Relaxed structures: MgLa2Al

One point defect at a time was put into MgLa2Al: Mg-on-Al antisite; La-on-Al antisite. The perfect cell has 32 atoms. Its lattice was held, and the atoms relaxed.

A neutral Mg-on-Al antisite in MgLa2Al (P4/mmm), 32-atom cell, relaxed in r2SCAN:
{"group": "I4/mmm", "cell": {"a": 10.88, "c": 16.02}, "sites": [["Al", "2b", 0, 0, 0.5], ["Al", "4c", 0, 0.5, 0], ["Al", "8h", 0.2449, 0.2449, 0], ["La", "16n", 0, 0.248, 0.3859], ["La", "16n", 0, 0.2558, 0.1184], ["Mg", "2a", 0, 0, 0], ["Mg", "4d", 0, 0.5, 0.25], ["Mg", "4e", 0, 0, 0.2461], ["Mg", "8f", 0.25, 0.25, 0.25]]}

A neutral Mg-on-Al antisite in MgLa2Al (P4/mmm), 32-atom cell, relaxed in PBEsol:
{"group": "I4/mmm", "cell": {"a": 10.663, "c": 15.794}, "sites": [["Al", "2b", 0, 0, 0.5], ["Al", "4c", 0, 0.5, 0], ["Al", "8h", 0.246, 0.246, 0], ["La", "16n", 0, 0.2485, 0.3847], ["La", "16n", 0, 0.2553, 0.1187], ["Mg", "2a", 0, 0, 0], ["Mg", "4d", 0, 0.5, 0.25], ["Mg", "4e", 0, 0, 0.2471], ["Mg", "8f", 0.25, 0.25, 0.25]]}

A neutral La-on-Al antisite in MgLa2Al (P4/mmm), 32-atom cell, relaxed in r2SCAN:
32
Lattice="-7.6931 -7.6931 0 7.6931 -7.6931 0 0 -7.6931 8.0102" pbc="T T T"
Mg 2.01 -9.639 0.03
Mg 5.775 -5.866 0.021
Mg -2.003 -9.547 0.054
Mg 5.651 -9.506 0.113
La -3.845 -7.704 2.041
La 0.006 -15.484 2.05
La 3.942 -11.554 2.056
La -0.075 -11.48 2.063
La -3.838 -11.6 2.201
La 0.052 -7.707 2.196
La -0.009 -3.851 2.189
La 3.758 -7.614 2.256
Al -1.966 -9.576 3.893
Al 5.735 -9.583 3.909
Al 1.951 -17.254 3.988
Al -1.702 -13.504 4.004
Al 5.705 -13.507 3.994
Al 1.949 -9.846 3.996
Al -5.85 -13.391 4.084
La 1.591 -13.134 4.5
La -3.876 -15.369 5.797
La -3.843 -11.556 5.825
La 0.013 -7.706 5.83
La -0.072 -19.169 5.872
La -0.047 -15.547 5.925
La 3.944 -15.5 5.91
La 3.998 -11.496 5.918
La -0.231 -11.318 5.982
Mg 1.889 -13.43 7.917
Mg 1.886 -21.12 7.96
Mg -1.871 -13.556 7.968
Mg 2.008 -9.686 7.975

A neutral La-on-Al antisite in MgLa2Al (P4/mmm), 32-atom cell, relaxed in PBEsol:
32
Lattice="-7.5399 -7.5399 0 7.5399 -7.5399 0 0 -7.5399 7.8972" pbc="T T T"
Mg 1.977 -9.424 0.031
Mg 5.624 -5.753 0.017
Mg -1.97 -9.354 0.067
Mg 5.531 -9.313 0.122
La 0.016 -15.149 2.027
La -0.044 -11.286 2.008
La 3.844 -11.333 2.045
La -3.772 -11.362 2.146
La -3.764 -7.556 2.071
La 0.045 -7.538 2.129
La -0.012 -3.776 2.103
La 3.68 -7.461 2.22
Al -1.87 -9.43 3.834
Al 5.645 -9.403 3.85
Al 1.873 -9.609 3.938
Al -5.664 -9.428 3.931
Al -1.886 -5.674 3.943
Al -1.708 -13.21 3.95
Al -5.76 -13.102 4.042
La 1.555 -12.873 4.366
La -3.787 -15.08 5.715
La -0.033 -15.214 5.84
La 3.859 -15.192 5.785
La -3.756 -11.298 5.767
La 3.897 -11.275 5.822
La -0.009 -7.563 5.784
La -0.09 -18.769 5.854
La -0.189 -11.132 5.929
Mg -5.651 -13.188 7.83
Mg 1.886 -13.186 7.795
Mg -5.56 -16.994 7.877
Mg -1.883 -13.293 7.866
